Relaxed structures: Ge3Si2C

One point defect at a time was put into Ge3Si2C: C vacancy; Si-on-C antisite; O interstitial. The perfect cell has 24 atoms. Its lattice was held, and the atoms relaxed.

A neutral C vacancy in Ge3Si2C (P3m1), 24-atom cell, relaxed in PBEsol (GPAW):
{"group": "P3m1", "cell": {"a": 7.354, "c": 9.238}, "sites": [["C", "3d", 0.022, 0.511, 0.5937], ["Ge", "1a", 0, 0, 0.6271], ["Ge", "1b", "1/3", "2/3", 0.9192], ["Ge", "1c", "2/3", "1/3", 0.2676], ["Ge", "3d", 0.1656, 0.3313, 0.2797], ["Ge", "3d", 0.2633, 0.1317, 0.9042], ["Ge", "3d", 0.5051, 0.0101, 0.8123], ["Si", "1b", "1/3", "2/3", 0.174], ["Si", "1c", "2/3", "1/3", 0.5336], ["Si", "3d", 0.1863, 0.3727, 0.5412], ["Si", "3d", 0.3296, 0.1648, 0.1681]]}

A neutral Si-on-C antisite in Ge3Si2C (P3m1), 24-atom cell, relaxed in r2SCAN (VASP):
{"group": "P3m1", "cell": {"a": 7.374, "c": 9.18}, "sites": [["C", "3d", 0.0237, 0.5119, 0.5786], ["Ge", "1a", 0, 0, 0.8326], ["Ge", "1b", "1/3", "2/3", 0.9051], ["Ge", "1c", "2/3", "1/3", 0.2761], ["Ge", "3d", 0.0031, 0.5016, 0.7957], ["Ge", "3d", 0.1701, 0.3402, 0.2607], ["Ge", "3d", 0.3449, 0.1725, 0.9142], ["Si", "1a", 0, 0, 0.5802], ["Si", "1b", "1/3", "2/3", 0.1552], ["Si", "1c", "2/3", "1/3", 0.5312], ["Si", "3d", 0.1861, 0.3721, 0.5191], ["Si", "3d", 0.3391, 0.1696, 0.1717]]}

A neutral Si-on-C antisite in Ge3Si2C (P3m1), 24-atom cell, relaxed in PBEsol (GPAW):
{"group": "P3m1", "cell": {"a": 7.354, "c": 9.238}, "sites": [["C", "3d", 0.0205, 0.5103, 0.5773], ["Ge", "1a", 0, 0, 0.832], ["Ge", "1b", "1/3", "2/3", 0.9039], ["Ge", "1c", "2/3", "1/3", 0.2795], ["Ge", "3d", 0.0022, 0.5011, 0.7937], ["Ge", "3d", 0.1703, 0.3406, 0.2619], ["Ge", "3d", 0.3463, 0.1731, 0.9151], ["Si", "1a", 0, 0, 0.579], ["Si", "1b", "1/3", "2/3", 0.1536], ["Si", "1c", "2/3", "1/3", 0.534], ["Si", "3d", 0.1866, 0.3732, 0.5196], ["Si", "3d", 0.34, 0.17, 0.1718]]}

A neutral O interstitial in Ge3Si2C (P3m1), 24-atom cell, relaxed in r2SCAN (VASP):
25
Lattice="3.6868 -6.3856 0 -7.3735 0 0 0 0 -9.1804" pbc="T T T"
Ge -2.025 -0.943 -8.451
Ge -3.589 -4.298 -8.405
Ge 0.002 -4.176 -8.384
Ge -5.585 -1.082 -8.384
Ge -0.19 -2.003 -7.5
Ge -1.782 -5.34 -7.372
Ge 1.868 -5.219 -7.4
Ge -3.749 -2.177 -7.4
C -0.376 -1.895 -5.503
C -1.894 -5.276 -5.387
C 1.975 -5.219 -5.402
C -3.696 -2.269 -5.402
Si -0.141 -6.288 -4.883
Si 3.527 -6.289 -4.905
Si -1.993 -3.079 -4.905
O 0.743 -2.542 -4.914
Si -5.212 -3.361 -4.769
Ge -0.045 -6.344 -2.51
Ge -1.765 -3.154 -2.517
Ge 0.02 -0.063 -2.517
Ge -5.334 -3.29 -2.404
Si 0.079 -4.22 -1.593
Si -5.509 -1.127 -1.593
Si -1.892 -1.02 -1.624
Si -3.504 -4.346 -1.547

A neutral O interstitial in Ge3Si2C (P3m1), 24-atom cell, relaxed in PBEsol (GPAW):
25
Lattice="3.6768 -6.3685 0 -7.3537 0 0 0 0 -9.2378" pbc="T T T"
Ge -3.565 -4.294 -8.458
Ge -0.001 -4.159 -8.456
Ge -5.577 -1.079 -8.456
Ge -2.024 -0.938 -8.507
Ge -0.189 -1.998 -7.513
Ge -1.764 -5.334 -7.39
Ge 1.859 -5.201 -7.437
Ge -3.745 -2.17 -7.437
C -0.367 -1.895 -5.506
C -1.924 -5.241 -5.403
C 1.93 -5.209 -5.432
C -3.702 -2.228 -5.432
Si -0.118 -6.284 -4.963
Si 3.52 -6.247 -4.953
Si -2.008 -3.085 -4.953
O 0.708 -2.516 -4.854
Si -5.189 -3.356 -4.797
Ge -0.046 -6.326 -2.569
Ge -1.747 -3.139 -2.559
Ge 0.02 -0.078 -2.559
Ge -5.286 -3.3 -2.42
Si 0.089 -4.211 -1.612
Si -5.487 -1.131 -1.612
Si -1.893 -1.014 -1.632
Si -3.453 -4.359 -1.549
